Relaxed structures: MgPb

The outermost plane of Mg on both faces of a (100) film of MgPb was replaced by Li, Zn or In. The film has 8 atoms in its cell. They relaxed, at the in-plane lattice that an earlier step gave it.

A (100) film of MgPb, about 11 Å thick (on the ordered crystal's own axes), relaxed in PBEsol (GPAW):
8
Lattice="3.4297 0 0 0 5.3857 0 0 0 21.3198" pbc="T T F"
Pb 0 0.392 6.568
Mg 1.715 3.086 6.683
Mg 1.715 0.052 9.219
Pb 0 2.793 9.362
Pb 1.715 1.456 11.958
Mg 0 4.197 12.101
Mg 0 1.163 14.637
Pb 1.715 3.857 14.752

A (100) film of MgPb, about 11 Å thick (on the ordered crystal's own axes), with Li for the outermost Mg, relaxed in PBEsol (GPAW):
8
Lattice="3.4297 0 0 0 5.3857 0 0 0 21.2061" pbc="T T F"
Pb 0 4.981 6.693
Li 1.715 2.26 6.76
Pb 0 2.908 9.172
Mg 1.715 0.184 9.255
Pb 1.715 1.342 12.034
Mg 0 4.065 11.951
Li 0 1.989 14.446
Pb 1.715 4.654 14.514

A (100) film of MgPb, about 11 Å thick (on the ordered crystal's own axes), with Zn for the outermost Mg, relaxed in PBEsol (GPAW):
8
Lattice="3.4297 0 0 0 5.3857 0 0 0 21.2061" pbc="T T F"
Pb 0 0.87 6.528
Zn 1.715 3.567 6.837
Mg 1.715 0.025 9.154
Pb 0 2.777 9.288
Pb 1.715 1.473 11.918
Mg 0 4.224 12.052
Zn 0 0.682 14.369
Pb 1.715 3.379 14.678

A (100) film of MgPb, about 11 Å thick (on the ordered crystal's own axes), with In for the outermost Mg, relaxed in PBEsol (GPAW) (doubtful: the result may have an error that comes from the set-up or the analysis):
8
Lattice="3.4297 0 0 0 5.3857 0 0 0 21.2061" pbc="T T F"
In 1.715 3.348 6.335
Pb 0 0.657 6.565
Mg 1.715 0 9.217
Pb 0 2.747 9.237
Pb 1.715 1.503 11.969
Mg 0 4.249 11.989
Pb 1.715 3.592 14.641
In 0 0.901 14.871
